Relaxed structures: Y2Ir2In

In Y2Ir2In, every Ir atom was replaced by Co, Ni, Rh or Pt. Each began in the structure of Y2Ir2In, and the atoms and the lattice relaxed within its symmetry.

Y2Ir2In (Immm), relaxed in LDA (VASP):
{"group": "Immm", "cell": {"a": 4.334, "b": 5.802, "c": 8.142}, "sites": [["In", "2b", 0, 0.5, 0.5], ["Ir", "4g", 0, 0.2792, 0], ["Y", "4i", 0, 0, 0.2959]]}

Y2Ir2In (Immm), relaxed in mBEEF (VASP):
{"group": "Immm", "cell": {"a": 4.354, "b": 5.834, "c": 8.375}, "sites": [["In", "2b", 0, 0.5, 0.5], ["Ir", "4g", 0, 0.2845, 0], ["Y", "4i", 0, 0, 0.2949]]}

Y2Ir2In (Immm), relaxed in r2SCAN+rVV10 (our DFT code):
{"group": "Immm", "cell": {"a": 4.368, "b": 5.872, "c": 8.277}, "sites": [["In", "2b", 0, 0.5, 0.5], ["Ir", "4g", 0, 0.2815, 0], ["Y", "4i", 0, 0, 0.2953]]}

Y2Co2In (Immm), spin-polarized, relaxed in r2SCAN+rVV10 (our DFT code):
{"group": "Immm", "cell": {"a": 4.255, "b": 5.678, "c": 8.407}, "sites": [["Co", "4g", 0, 0.3064, 0], ["In", "2b", 0, 0.5, 0.5], ["Y", "4i", 0, 0, 0.295]]}

Y2Co2In (Immm), spin-polarized, relaxed in HSE06 (our DFT code) (doubtful):
{"group": "Immm", "cell": {"a": 4.48, "b": 5.786, "c": 8.225}, "sites": [["Co", "4g", 0, 0.3055, 0], ["In", "2b", 0, 0.5, 0.5], ["Y", "4i", 0, 0, 0.2935]]}

Y2Ni2In (Immm), relaxed in r2SCAN+rVV10 (our DFT code):
{"group": "Immm", "cell": {"a": 4.315, "b": 5.598, "c": 8.153}, "sites": [["In", "2b", 0, 0.5, 0.5], ["Ni", "4g", 0, 0.2902, 0], ["Y", "4i", 0, 0, 0.294]]}

Y2Ni2In (Immm), relaxed in HSE06 (our DFT code):
{"group": "Immm", "cell": {"a": 4.402, "b": 5.597, "c": 8.087}, "sites": [["In", "2b", 0, 0.5, 0.5], ["Ni", "4g", 0, 0.2831, 0], ["Y", "4i", 0, 0, 0.2939]]}

Y2Ni2In (Immm), relaxed in HISS (our DFT code):
{"group": "Immm", "cell": {"a": 4.404, "b": 5.585, "c": 8.06}, "sites": [["In", "2b", 0, 0.5, 0.5], ["Ni", "4g", 0, 0.2806, 0], ["Y", "4i", 0, 0, 0.2936]]}

Y2Rh2In (Immm), relaxed in r2SCAN+rVV10 (our DFT code):
{"group": "Immm", "cell": {"a": 4.381, "b": 5.866, "c": 8.175}, "sites": [["In", "2b", 0, 0.5, 0.5], ["Rh", "4g", 0, 0.2735, 0], ["Y", "4i", 0, 0, 0.2956]]}

Y2Pt2In (Immm), relaxed in LDA (VASP):
{"group": "Immm", "cell": {"a": 4.506, "b": 5.713, "c": 8.111}, "sites": [["In", "2b", 0, 0.5, 0.5], ["Pt", "4g", 0, 0.2706, 0], ["Y", "4i", 0, 0, 0.2991]]}

Y2Pt2In (Immm), relaxed in mBEEF (VASP):
{"group": "Immm", "cell": {"a": 4.521, "b": 5.761, "c": 8.352}, "sites": [["In", "2b", 0, 0.5, 0.5], ["Pt", "4g", 0, 0.2728, 0], ["Y", "4i", 0, 0, 0.2978]]}

Y2Pt2In (Immm), relaxed in r2SCAN+rVV10 (our DFT code):
{"group": "Immm", "cell": {"a": 4.539, "b": 5.795, "c": 8.248}, "sites": [["In", "2b", 0, 0.5, 0.5], ["Pt", "4g", 0, 0.2719, 0], ["Y", "4i", 0, 0, 0.2979]]}

Y2Co2In (Immm), held on the lattice of Y2Ir2In, spin-polarized, relaxed in r2SCAN (our DFT code):
{"group": "Immm", "cell": {"a": 4.381, "b": 5.893, "c": 8.32}, "sites": [["Co", "4g", 0, 0.3123, 0], ["In", "2b", 0, 0.5, 0.5], ["Y", "4i", 0, 0, 0.2944]]}

Y2Co2In (Immm), held on the lattice of Y2Ir2In, spin-polarized, relaxed in PBEsol (our DFT code):
{"group": "Immm", "cell": {"a": 4.363, "b": 5.832, "c": 8.226}, "sites": [["Co", "4g", 0, 0.3073, 0], ["In", "2b", 0, 0.5, 0.5], ["Y", "4i", 0, 0, 0.2925]]}

Y2Co2In (Immm), held on the lattice of Y2Ir2In, spin-polarized, relaxed in r2SCAN+rVV10 (our DFT code):
{"group": "Immm", "cell": {"a": 4.368, "b": 5.872, "c": 8.278}, "sites": [["Co", "4g", 0, 0.3117, 0], ["In", "2b", 0, 0.5, 0.5], ["Y", "4i", 0, 0, 0.2942]]}

Y2Co2In (Immm), held on the lattice of Y2Ir2In, spin-polarized, relaxed in HSE06 (our DFT code):
{"group": "Immm", "cell": {"a": 4.368, "b": 5.91, "c": 8.262}, "sites": [["Co", "4g", 0, 0.3089, 0], ["In", "2b", 0, 0.5, 0.5], ["Y", "4i", 0, 0, 0.2932]]}

Y2Co2In (Immm), held on the lattice of Y2Ir2In, spin-polarized, relaxed in HISS (our DFT code):
{"group": "Immm", "cell": {"a": 4.353, "b": 5.906, "c": 8.242}, "sites": [["Co", "4g", 0, 0.3002, 0], ["In", "2b", 0, 0.5, 0.5], ["Y", "4i", 0, 0, 0.2922]]}
